Relaxed structures: TaNb3Mo4

One point defect at a time was put into TaNb3Mo4: Mo-on-Nb antisite (site 1 of 2); Mo vacancy (next to 6 Nb and 2 Ta). The perfect cell has 32 atoms. Its lattice was held, and the atoms relaxed.

TaNb3Mo4 (Pmmm), relaxed in r2SCAN+rVV10:
{"group": "Pmmm", "cell": {"a": 3.212, "b": 4.535, "c": 9.082}, "sites": [["Mo", "1f", 0.5, 0.5, 0], ["Mo", "1h", 0.5, 0.5, 0.5], ["Mo", "2s", 0.5, 0, 0.2503], ["Nb", "1c", 0, 0, 0.5], ["Nb", "2r", 0, 0.5, 0.2491], ["Ta", "1a", 0, 0, 0]]}

A neutral Mo-on-Nb antisite (site 1 of 2) in TaNb3Mo4 (Pmmm), 32-atom cell, relaxed in r2SCAN:
{"group": "Fmmm", "cell": {"a": 9.093, "b": 12.88, "c": 18.212}, "sites": [["Mo", "4b", 0, 0, 0.5], ["Mo", "16k", 0.25, 0.125, 0.25], ["Mo", "16m", 0, 0.1239, 0.3762], ["Mo", "16m", 0, 0.1253, 0.1245], ["Mo", "16o", 0.2477, 0.1242, 0.5], ["Nb", "4a", 0, 0, 0], ["Nb", "8h", 0, 0.2495, 0.5], ["Nb", "16j", 0.25, 0.25, 0.1252], ["Nb", "16n", 0.2498, 0, 0.3749], ["Ta", "8c", 0, 0.25, 0.25], ["Ta", "8i", 0, 0, 0.2501]]}

A neutral Mo-on-Nb antisite (site 1 of 2) in TaNb3Mo4 (Pmmm), 32-atom cell, relaxed in PBEsol:
{"group": "Fmmm", "cell": {"a": 9.027, "b": 12.787, "c": 18.08}, "sites": [["Mo", "4b", 0, 0, 0.5], ["Mo", "16k", 0.25, 0.125, 0.25], ["Mo", "16m", 0, 0.124, 0.3762], ["Mo", "16m", 0, 0.1253, 0.1245], ["Mo", "16o", 0.248, 0.1243, 0.5], ["Nb", "4a", 0, 0, 0], ["Nb", "8h", 0, 0.2495, 0.5], ["Nb", "16j", 0.25, 0.25, 0.1251], ["Nb", "16n", 0.2497, 0, 0.375], ["Ta", "8c", 0, 0.25, 0.25], ["Ta", "8i", 0, 0, 0.25]]}

A neutral Mo-on-Nb antisite (site 1 of 2) in TaNb3Mo4 (Pmmm), 32-atom cell, relaxed in r2SCAN+rVV10:
{"group": "Fmmm", "cell": {"a": 9.071, "b": 12.847, "c": 18.164}, "sites": [["Mo", "4b", 0, 0, 0.5], ["Mo", "16k", 0.25, 0.125, 0.25], ["Mo", "16m", 0, 0.1239, 0.3762], ["Mo", "16m", 0, 0.1253, 0.1246], ["Mo", "16o", 0.2478, 0.1242, 0.5], ["Nb", "4a", 0, 0, 0], ["Nb", "8h", 0, 0.2495, 0.5], ["Nb", "16j", 0.25, 0.25, 0.1252], ["Nb", "16n", 0.2498, 0, 0.3749], ["Ta", "8c", 0, 0.25, 0.25], ["Ta", "8i", 0, 0, 0.2501]]}

A neutral Mo vacancy (next to 6 Nb and 2 Ta) in TaNb3Mo4 (Pmmm), 32-atom cell, relaxed in r2SCAN:
{"group": "Fmm2", "cell": {"a": 9.093, "b": 12.88, "c": 18.212}, "sites": [["Mo", "4a", 0, 0, 0.0004], ["Mo", "4a", 0, 0, 0.4993], ["Mo", "4a", 0, 0, 0.7502], ["Mo", "8b", 0.25, 0.25, 0.126], ["Mo", "8b", 0.25, 0.25, 0.3739], ["Mo", "8c", 0, 0.2495, 0.7503], ["Mo", "8c", 0, 0.2499, 0.9999], ["Mo", "8d", 0.2497, 0, 0.6248], ["Mo", "8d", 0.25, 0, 0.3753], ["Nb", "8c", 0, 0.1235, 0.3736], ["Nb", "8c", 0, 0.1256, 0.8742], ["Nb", "16e", 0.2454, 0.124, 0.2494], ["Nb", "16e", 0.25, 0.1253, 0.5004], ["Ta", "8c", 0, 0.1236, 0.1264], ["Ta", "8c", 0, 0.1257, 0.6259]]}

A neutral Mo vacancy (next to 6 Nb and 2 Ta) in TaNb3Mo4 (Pmmm), 32-atom cell, relaxed in PBEsol:
{"group": "Fmm2", "cell": {"a": 9.027, "b": 12.787, "c": 18.08}, "sites": [["Mo", "4a", 0, 0, 0.0005], ["Mo", "4a", 0, 0, 0.4991], ["Mo", "4a", 0, 0, 0.7503], ["Mo", "8b", 0.25, 0.25, 0.1261], ["Mo", "8b", 0.25, 0.25, 0.3739], ["Mo", "8c", 0, 0.2493, 0.7504], ["Mo", "8c", 0, 0.2499, 0.9998], ["Mo", "8d", 0.2495, 0, 0.6247], ["Mo", "8d", 0.25, 0, 0.8753], ["Nb", "8c", 0, 0.1234, 0.3735], ["Nb", "8c", 0, 0.1256, 0.8743], ["Nb", "16e", 0.2455, 0.124, 0.2496], ["Nb", "16e", 0.25, 0.1253, 0.5003], ["Ta", "8c", 0, 0.1234, 0.1265], ["Ta", "8c", 0, 0.1257, 0.6258]]}

A neutral Mo vacancy (next to 6 Nb and 2 Ta) in TaNb3Mo4 (Pmmm), 32-atom cell, relaxed in r2SCAN+rVV10:
{"group": "Fmm2", "cell": {"a": 9.071, "b": 12.847, "c": 18.164}, "sites": [["Mo", "4a", 0, 0, 0.0004], ["Mo", "4a", 0, 0, 0.4993], ["Mo", "4a", 0, 0, 0.7502], ["Mo", "8b", 0.25, 0.25, 0.126], ["Mo", "8b", 0.25, 0.25, 0.3739], ["Mo", "8c", 0, 0.2495, 0.7503], ["Mo", "8c", 0, 0.2499, 0.9999], ["Mo", "8d", 0.2496, 0, 0.6248], ["Mo", "8d", 0.25, 0, 0.3753], ["Nb", "8c", 0, 0.1234, 0.3735], ["Nb", "8c", 0, 0.1257, 0.8741], ["Nb", "16e", 0.2451, 0.1239, 0.2494], ["Nb", "16e", 0.25, 0.1253, 0.5004], ["Ta", "8c", 0, 0.1235, 0.1265], ["Ta", "8c", 0, 0.1257, 0.6259]]}
